Crystal record: NbAu6Ag (C2/m)

This crystal was derived from TiAu6Ag (C2/m) by replacing Ti by Nb.

Method
VASP relaxed the cell in r2SCAN, with PBE PAW potentials (Nb_sv, Ag, Au), a 450 eV cutoff, Gaussian smearing of 0.1 eV. A copy was also relaxed with PBEsol (VASP), the machine-learned potential SevenNet-l3i5 and optPBE-vdW (VASP).

Computing times, on virtual CPUs of a shared Intel Xeon server
Method | k-points | One run
r2SCAN (VASP) | 11×11×6 | not given
PBEsol (VASP) | 11×11×6 | not given
optPBE-vdW (VASP) | 11×11×6 | not given
SevenNet-l3i5 | n/a | under 1 s on 1 CPU
PBEsol+DMFT (w2dynamics) | 10×10×10 | 10 min on 16 CPUs
One run is the wall time to compute the 8-atom cell from scratch, at fixed geometry with those k-points, plus any analysis of its bands, orbitals and charges, which differs between methods. DMFT's k-points and times are for primitive cells, which can have fewer atoms, and one run covers its bands and all the iterations of its loop.

optPBE-vdW is a nonlocal van der Waals functional whose exchange was fitted to molecular dimers. The density of states is a broadened average over interpolated bands, and can be 20% or more from the value at the Fermi level itself.

Structure
Monoclinic, C2/m (No. 12), with a = 9.057 Å, b = 4.162 Å, c = 8.354 Å, β = 117.5°
Nb 2a (0, 0, 0)
Ag 2c (0, 0, 1/2)
Au 4i (0.249, 0, 0.371), 4i (0.751, 0, 0.121), 4i (0.505, 0, 0.246)

Properties
Property | r2SCAN | PBEsol | SevenNet-l3i5 | optPBE-vdW
Formation energy (eV/atom) | −0.053 | −0.067 | −0.052 | −0.047
Volume per atom (Å³) | 17.45 | 16.91 | 17.96 | 18.08
Bulk modulus (GPa) | n/a | n/a | 140 | n/a
Density of states at E_F (states/eV per atom) | 0.42 | 0.44 | n/a | 0.49

It has no band gap in r2SCAN, and the states at the Fermi level are mainly Nb d and Au d. Dynamical mean-field theory (PBEsol+DMFT in w2dynamics; U = 3 eV and J = 0.48 eV on Nb d) describes the paramagnet at 600 K. Such results depend on U and J. The paramagnet is a Fermi liquid. It has a mass enhancement of 1.1 and no large unscreened d moment.

Stability
At 0 K, SevenNet-l3i5 finds no imaginary vibration in a supercell of 64 atoms.